Relaxed structures: MgY3Rh8

One point defect at a time was put into MgY3Rh8: Y vacancy (next to 3 Mg, 12 Rh and 1 Y); Rh-on-Y antisite (next to 3 Mg, 12 Rh and 1 Y); Rh vacancy (site 1 of 4). The perfect cell has 36 atoms. Its lattice was held, and the atoms relaxed.

MgY3Rh8 (Cm), relaxed in r2SCAN:
{"group": "Cm", "cell": {"a": 9.12, "b": 5.265, "c": 9.11, "beta": 109.49}, "sites": [["Mg", "2a", 0.1305, 0.5, 0.8915], ["Rh", "2a", 0.0655, 0.5, 0.196], ["Rh", "2a", 0.0671, 0, 0.6998], ["Rh", "2a", 0.3158, 0, 0.9472], ["Rh", "2a", 0.316, 0.5, 0.4476], ["Rh", "4b", 0.3151, 0.2504, 0.1958], ["Rh", "4b", 0.3163, 0.2492, 0.6997], ["Y", "2a", 0.0077, 0.5, 0.5232], ["Y", "2a", 0.1276, 0, 0.3828], ["Y", "2a", 0.5, 0.5, 0]]}

MgY3Rh8 (Cm), relaxed in PBEsol:
{"group": "Cm", "cell": {"a": 9.059, "b": 5.23, "c": 9.052, "beta": 109.49}, "sites": [["Mg", "2a", 0.3699, 0, 0.1096], ["Rh", "2a", 0.184, 0, 0.5521], ["Rh", "2a", 0.1841, 0.5, 0.0526], ["Rh", "2a", 0.433, 0.5, 0.3004], ["Rh", "2a", 0.4344, 0, 0.8037], ["Rh", "4b", 0.1837, 0.2506, 0.3005], ["Rh", "4b", 0.1848, 0.2497, 0.8038], ["Y", "2a", 0.3722, 0.5, 0.6167], ["Y", "2a", 0.4927, 0, 0.4782], ["Y", "2a", 0.4997, 0.5, 0.9989]]}

A neutral Y vacancy (next to 3 Mg, 12 Rh and 1 Y) in MgY3Rh8 (Cm), 36-atom cell, relaxed in r2SCAN:
35
Lattice="-2.6327 1.52 8.5878 7.898 -4.5599 0 7.898 4.5599 0" pbc="T T T"
Y 5.275 0 0.101
Y 10.536 -0.008 0.101
Rh 5.199 -3.002 0.483
Rh 2.686 1.548 0.472
Rh 7.9 1.459 0.472
Mg 7.892 -2.384 0.652
Mg 1.957 -1.13 0.66
Mg 6.011 3.477 0.652
Rh 5.285 -1.537 2.639
Rh 10.492 -1.533 2.617
Rh 1.31 0.746 2.616
Rh 3.926 0.752 2.615
Rh 6.574 0.8 2.617
Rh 9.209 0.784 2.615
Rh 11.872 0.752 2.639
Rh 7.907 3.052 2.616
Rh 6.573 -3.795 2.651
Y 2.679 -1.547 4.011
Y 7.869 -1.512 4.007
Y 5.244 3.061 4.007
Rh -0.006 0.003 4.763
Rh 5.263 -0.001 4.766
Rh 10.53 0.002 4.766
Y 2.62 1.516 5.325
Y 7.895 1.533 5.325
Y 5.27 -3.043 5.647
Rh 3.898 -0.735 6.879
Rh 6.633 -0.732 6.874
Rh 0.045 1.553 6.874
Rh 10.483 1.552 6.879
Rh 3.95 3.742 6.874
Rh 6.576 3.745 6.874
Rh 1.289 -0.744 6.951
Rh 9.241 -0.744 6.954
Rh 5.265 1.488 6.954

A neutral Y vacancy (next to 3 Mg, 12 Rh and 1 Y) in MgY3Rh8 (Cm), 36-atom cell, relaxed in PBEsol:
35
Lattice="-2.6151 1.5098 8.5332 7.8453 -4.5295 0 7.8453 4.5295 0" pbc="T T T"
Y 5.237 0 0.067
Y 10.464 -0.006 0.067
Rh 5.168 -2.984 0.468
Rh 2.667 1.537 0.459
Rh 7.847 1.452 0.459
Mg 7.841 -2.174 0.716
Mg 2.09 -1.207 0.719
Mg 5.803 3.356 0.716
Rh 6.53 -3.77 2.62
Rh 5.245 -1.523 2.609
Rh 10.429 -1.518 2.589
Rh 1.302 0.743 2.586
Rh 11.787 0.749 2.609
Rh 3.907 0.752 2.589
Rh 6.53 0.786 2.589
Rh 9.148 0.77 2.589
Rh 7.853 3.031 2.586
Y 2.653 -1.531 4.018
Y 7.817 -1.513 4.018
Y 5.218 3.046 4.018
Rh -0.004 0.002 4.727
Rh 5.229 -0.001 4.726
Rh 10.461 0.002 4.726
Y 2.606 1.506 5.278
Y 7.844 1.52 5.278
Y 5.234 -3.022 5.592
Rh 3.88 -0.734 6.839
Rh 6.581 -0.732 6.834
Rh 0.04 1.536 6.834
Rh 10.421 1.536 6.839
Rh 3.925 3.725 6.834
Rh 6.535 3.727 6.834
Rh 1.284 -0.741 6.889
Rh 9.179 -0.741 6.893
Rh 5.231 1.48 6.893

A neutral Rh-on-Y antisite (next to 3 Mg, 12 Rh and 1 Y) in MgY3Rh8 (Cm), 36-atom cell, relaxed in r2SCAN:
36
Lattice="-2.6327 1.52 8.5878 7.898 -4.5599 0 7.898 4.5599 0" pbc="T T T"
Y 5.264 -0.008 0.032
Y 10.537 0.005 0.032
Rh 7.87 -4.544 0.056
Rh 2.607 1.504 0.448
Rh 7.899 1.55 0.448
Rh 5.282 -3.05 0.452
Mg 7.902 -1.826 0.822
Mg 2.346 -1.355 0.8
Mg 5.533 3.189 0.822
Rh 6.6 -3.81 2.508
Rh 1.297 0.744 2.513
Rh 7.902 3.064 2.513
Rh 5.275 -1.538 2.609
Rh 10.519 -1.533 2.6
Rh 3.938 0.76 2.595
Rh 6.587 0.776 2.6
Rh 9.209 0.77 2.595
Rh 11.868 0.761 2.609
Y 7.863 -1.568 4.073
Y 2.646 -1.528 4.067
Y 5.289 3.095 4.073
Rh 0.002 -0.001 4.741
Rh 5.264 0.011 4.747
Rh 10.521 -0.005 4.747
Y 2.643 1.524 5.302
Y 7.9 1.509 5.302
Y 5.258 -3.035 5.601
Rh 1.307 -0.755 6.887
Rh 3.952 -0.763 6.934
Rh 6.592 -0.756 6.92
Rh 9.229 -0.752 6.91
Rh 0.011 1.524 6.906
Rh 5.266 1.503 6.91
Rh 10.534 1.519 6.934
Rh 3.95 3.789 6.92
Rh 6.583 3.788 6.906

A neutral Rh-on-Y antisite (next to 3 Mg, 12 Rh and 1 Y) in MgY3Rh8 (Cm), 36-atom cell, relaxed in PBEsol:
36
Lattice="-2.6151 1.5098 8.5332 7.8453 -4.5295 0 7.8453 4.5295 0" pbc="T T T"
Rh 7.826 -4.519 0.042
Y 5.23 -0.005 0.013
Y 10.464 0.002 0.013
Rh 5.254 -3.033 0.447
Rh 2.579 1.489 0.444
Rh 7.845 1.552 0.444
Mg 7.848 -1.763 0.846
Mg 2.384 -1.376 0.831
Mg 5.451 3.144 0.846
Rh 6.556 -3.785 2.497
Rh 1.29 0.74 2.503
Rh 7.849 3.043 2.503
Rh 5.236 -1.525 2.586
Rh 10.455 -1.521 2.579
Rh 3.915 0.756 2.573
Rh 6.544 0.765 2.579
Rh 9.148 0.761 2.573
Rh 11.784 0.758 2.586
Y 7.814 -1.555 4.063
Y 2.625 -1.516 4.06
Y 5.253 3.069 4.063
Rh 0.001 -0.001 4.711
Rh 5.228 0.013 4.713
Rh 10.448 -0.005 4.713
Y 2.625 1.514 5.262
Y 7.847 1.499 5.262
Y 5.222 -3.015 5.527
Rh 1.301 -0.751 6.841
Rh 3.931 -0.762 6.888
Rh 6.539 -0.757 6.874
Rh 9.164 -0.748 6.861
Rh 0.001 1.51 6.866
Rh 5.23 1.497 6.861
Rh 10.471 1.506 6.888
Rh 3.925 3.775 6.874
Rh 6.538 3.773 6.866

A neutral Rh vacancy (site 1 of 4) in MgY3Rh8 (Cm), 36-atom cell, relaxed in r2SCAN:
35
Lattice="-2.6327 1.52 8.5878 7.898 -4.5599 0 7.898 4.5599 0" pbc="T T T"
Y 10.537 -0.076 0.001
Y 0.069 0.033 0.001
Y 5.194 0.041 0.012
Rh 7.903 1.532 0.451
Rh 13.155 1.51 0.451
Mg 7.801 -1.464 0.929
Mg 10.527 2.924 0.944
Mg 5.364 3.101 0.944
Rh 10.527 -1.559 2.542
Rh 1.348 0.783 2.542
Rh 6.583 -3.791 2.57
Rh 5.25 -1.525 2.567
Rh 11.852 0.746 2.604
Rh 3.919 0.777 2.585
Rh 6.579 0.776 2.567
Rh 9.207 0.754 2.57
Rh 7.912 3.042 2.604
Y 7.882 -1.511 4.061
Y 5.28 3.049 4.094
Y 10.53 3.023 4.094
Rh 10.487 -0.083 4.742
Rh 5.258 0.004 4.742
Rh 0.05 0.079 4.742
Y 2.649 1.511 5.318
Y 7.899 1.536 5.304
Y 13.15 1.511 5.304
Rh 3.949 -0.755 6.928
Rh 6.6 -0.77 6.875
Rh 9.192 -0.776 6.93
Rh 0.003 1.547 6.93
Rh 5.261 1.517 6.928
Rh 10.537 1.512 6.884
Rh 3.952 3.808 6.918
Rh 6.592 3.799 6.884
Rh 9.209 3.794 6.918

A neutral Rh vacancy (site 1 of 4) in MgY3Rh8 (Cm), 36-atom cell, relaxed in PBEsol:
35
Lattice="-2.6151 1.5098 8.5332 7.8453 -4.5295 0 7.8453 4.5295 0" pbc="T T T"
Rh 7.852 1.523 0.448
Rh 13.067 1.498 0.448
Mg 7.77 -1.467 0.935
Mg 10.458 2.93 0.947
Mg 5.306 3.067 0.947
Rh 10.456 -1.546 2.524
Rh 1.337 0.776 2.524
Rh 6.54 -3.766 2.557
Rh 5.215 -1.514 2.553
Rh 9.146 0.749 2.557
Rh 11.772 0.742 2.59
Rh 3.897 0.77 2.567
Rh 6.534 0.77 2.553
Rh 7.859 3.023 2.59
Y 7.829 -1.501 4.052
Y 5.245 3.029 4.08
Y 10.46 3.003 4.08
Rh 10.416 -0.084 4.711
Rh 5.224 0.003 4.711
Rh 0.05 0.081 4.711
Y 2.631 1.501 5.273
Y 7.846 1.525 5.266
Y 13.063 1.502 5.266
Rh 6.555 -0.765 6.834
Rh 10.464 1.502 6.837
Rh 6.546 3.775 6.837
Rh 3.923 -0.751 6.879
Rh 9.131 -0.771 6.887
Rh 0.003 1.537 6.887
Rh 5.227 1.508 6.879
Rh 3.925 3.781 6.869
Rh 9.148 3.77 6.869
Y -2.565 1.533 8.523
Y 2.564 1.539 8.531
Y 7.85 1.455 8.523
